Relaxed structures: RhIrO4

One point defect at a time was put into RhIrO4: O vacancy (next to 2 Ir and 1 Rh); Ir vacancy; O interstitial. The perfect cell has 24 atoms. Its lattice was held, and the atoms relaxed.

A neutral O vacancy (next to 2 Ir and 1 Rh) in RhIrO4 (Cmmm), 24-atom cell, relaxed in PBEsol:
{"group": "Imm2", "cell": {"a": 6.297, "b": 12.47, "c": 6.351}, "sites": [["Ir", "4d", 0, 0.1261, 0.001], ["Ir", "4d", 0, 0.3812, 0.0052], ["O", "2a", 0, 0, 0.1907], ["O", "2a", 0, 0, 0.812], ["O", "2b", 0, 0.5, 0.8127], ["O", "4d", 0, 0.2506, 0.8118], ["O", "4d", 0, 0.2517, 0.1918], ["O", "8e", 0.1948, 0.3751, 0.4914], ["O", "8e", 0.1958, 0.123, 0.5075], ["Rh", "2a", 0, 0, 0.5042], ["Rh", "2b", 0, 0.5, 0.4722], ["Rh", "4d", 0, 0.2498, 0.5013]]}

A neutral Ir vacancy in RhIrO4 (Cmmm), 24-atom cell, relaxed in PBEsol:
{"group": "Immm", "cell": {"a": 6.297, "b": 6.351, "c": 12.47}, "sites": [["Ir", "2c", 0, 0, 0.5], ["Ir", "4i", 0, 0, 0.2448], ["O", "4e", 0.1901, 0.5, 0.5], ["O", "4f", 0.194, 0.5, 0], ["O", "8l", 0, 0.1891, 0.3739], ["O", "8l", 0, 0.2013, 0.1336], ["O", "8m", 0.1938, 0.5, 0.2532], ["Rh", "4j", 0, 0.5, 0.1279], ["Rh", "4j", 0, 0.5, 0.3816]]}

A neutral O interstitial in RhIrO4 (Cmmm), 24-atom cell, relaxed in PBEsol:
25
Lattice="0 6.2969 0 6.3505 0 0 -3.1753 -3.1484 -6.2348" pbc="T T T"
Ir 3.128 -3.066 -6.177
O -3.163 -1.143 -6.211
Ir 0.047 0.082 -6.168
O 0.097 -1.811 -6.104
O -0.012 2.005 -6.134
O -1.153 0.142 -4.662
Rh 3.243 0.092 -4.724
O 1.253 0.102 -4.609
O -1.978 3.022 -4.641
Rh -0.008 3.22 -4.585
O 1.953 3.182 -4.594
O 3.735 -1.257 -3.469
Ir 0 0.084 -3.055
O 3.175 1.19 -3.055
O 0 1.993 -3.055
Ir 3.175 3.048 -3.055
O 0 4.46 -3.055
O 2.615 -1.257 -2.641
O 5.098 0.102 -1.501
O 1.978 3.022 -1.469
Rh 0.008 3.22 -1.525
O 4.398 3.182 -1.516
O 1.153 0.142 -1.448
Rh 3.108 0.092 -1.387
O 6.254 4.486 -0.006
